Relaxed structures: MnNiSe3

Films of MnNiSe3 were cut with (0001) or (10-11) faces. Each has the bulk's composition, and bare surfaces. Indices refer to the conventional cell of the ordered crystal (R-3). On the hexagonal axes of the simpler crystal in which Mn and Ni aren't told apart, (0001) is of the type {0001}. The in-plane lattice was held at the bulk's, and all atoms relaxed.

MnNiSe3 (R-3), spin-polarized, relaxed in PBEsol (VASP):
{"group": "R-3", "cell": {"a": 6.152, "c": 15.76}, "sites": [["Mn", "6c", 0, 0, 0.3388], ["Ni", "6c", 0, 0, 0.1569], ["Se", "18f", 0.001, 0.6805, 0.7509]]}

The (0001) surface of MnNiSe3 (R-3), 10.5 Å film, spin-polarized, relaxed in PBEsol (VASP):
20
Lattice="6.1521 0 0 -3.0761 5.3279 0 0 0 23.2189" pbc="T T F"
Se 4.114 0.025 7.632
Se 1.041 1.752 7.632
Se 4.073 3.55 7.632
Mn 0 0 8.912
Ni 3.076 1.776 8.892
Mn 0 3.552 8.915
Se 2.056 0.002 10.269
Se 5.123 1.779 10.269
Se 2.05 3.547 10.269
Ni 3.076 1.776 11.582
Ni 0 3.552 11.637
Se 1.026 1.781 12.95
Se -2.047 3.549 12.95
Se 1.021 5.326 12.95
Mn 0 0 14.307
Mn 3.076 1.776 14.304
Ni 0 3.552 14.327
Se -0.997 1.777 15.587
Se 2.035 3.576 15.587
Se -1.038 5.302 15.587

The (10-11) surface of MnNiSe3 (R-3), 10.1 Å film, spin-polarized, relaxed in PBEsol (VASP):
20
Lattice="6.1521 0 0 -3.0761 5.5454 0 0 0 22.3888" pbc="T T F"
Se 2.07 2.417 6.671
Se 4.341 0.011 7.244
Mn 0.147 1.344 7.371
Ni 2.959 4.107 8.034
Se -0.983 3.147 8.253
Se 1.049 0.305 9.186
Ni 0.214 4.933 9.366
Se 1.985 3.428 9.991
Mn -0.061 2.213 10.334
Se 4.11 1.015 10.824
Se -1.034 4.07 11.565
Mn 3.138 2.872 12.055
Se 1.091 1.657 12.398
Ni 2.862 0.152 13.023
Se 2.027 4.78 13.203
Se 4.059 1.937 14.135
Ni 0.117 0.977 14.355
Mn 2.929 3.74 15.018
Se -1.264 5.074 15.145
Se 1.006 2.668 15.718
